HgGeH6 (Fm-3m)

HgGeH6 was modelled from ZnGeH6 (R-3; itself made from AlH3 by substitution) by replacing Zn by Hg.

PBEsol: plane-wave DFT (GPAW), gave the structure
SevenNet-l3i5: machine-learned potential, relaxed for itself
rMS-RPBEl: meta-GGA DFT (VASP), relaxed for itself
LDA: plane-wave DFT (VASP), relaxed for itself

Computing times, on virtual CPUs of a shared AMD EPYC server
Method | k-points | One run
PBEsol (GPAW) | 9×9×9 | 2.6 min on 2 CPUs
LDA (VASP) | 9×9×9 | not given
r2SCAN+D3(BJ) (VASP) | 9×9×9 | not given
rMS-RPBEl (VASP) | 9×9×9 | not given
HSE06 (VASP) | 8×8×8 | not given
MN12-SX (VASP) | 5×5×5 | not given
RPA@r2SCAN (VASP) | n/a | not given
SevenNet-l3i5 | n/a | 1.1 s on 1 CPU
One run is the wall time to compute the 8-atom cell from scratch, at fixed geometry with those k-points, plus any analysis of its bands, orbitals and charges, which differs between methods. HSE06 (VASP) takes its exact exchange from every second k-point along each axis. The RPA's time for a cell covers about twenty starts of its program, on the primitive cell and several k-meshes, which count as one run.

A machine-learned potential finds that this structure, once disturbed, distorts and gains at least 181 meV per atom. rMS-RPBEl is a regularised meta-GGA “made simple”, meant for molecules on metals. The density of states is a broadened average over interpolated bands, and can be 20% or more from the value at the Fermi level itself.

data_HgGeH6
_symmetry_space_group_name_H-M 'Fm-3m'
_symmetry_Int_Tables_number 225
_cell_length_a 7.263
_cell_length_b 7.263
_cell_length_c 7.263
_cell_angle_alpha 90
_cell_angle_beta 90
_cell_angle_gamma 90
loop_
_atom_site_label
_atom_site_fract_x
_atom_site_fract_y
_atom_site_fract_z
H1 0 0 0.2623
Hg1 0 0 0
Ge1 0 0 0.5

Property | Method and value
Formation energy (eV/atom) | PBEsol gives 0.330, SevenNet-l3i5 gives 0.322
Volume per atom (Å³) | PBEsol gives 11.97, SevenNet-l3i5 gives 11.58, rMS-RPBEl gives 12.21, LDA gives 11.67
Bulk modulus (GPa) | SevenNet-l3i5 gives 50
Density of states at E_F (states/eV per atom) | PBEsol gives 0.13, rMS-RPBEl gives 0.13, LDA gives 0.12
Highest phonon at Γ (cm⁻¹) | SevenNet-l3i5 gives 1358

It has no band gap in PBEsol. It has none in HSE06 either.

At 0 K, local-orbital WC in the program SIESTA finds no imaginary vibration at the zone centre, though SevenNet-l3i5 finds it unstable, with imaginary vibration at the zone centre (down to 88i cm⁻¹). In PBEsol it is unstable against its elements. The RPA's numerical error is about 5 meV per atom in a crystal with a clear gap and 15 in one without, or at times three times that, so it doesn't resolve smaller differences. In RPA@r2SCAN (VASP), at the PBEsol geometry and so with some strain energy, this crystal's formation energy from the elements is 0.559 eV/atom.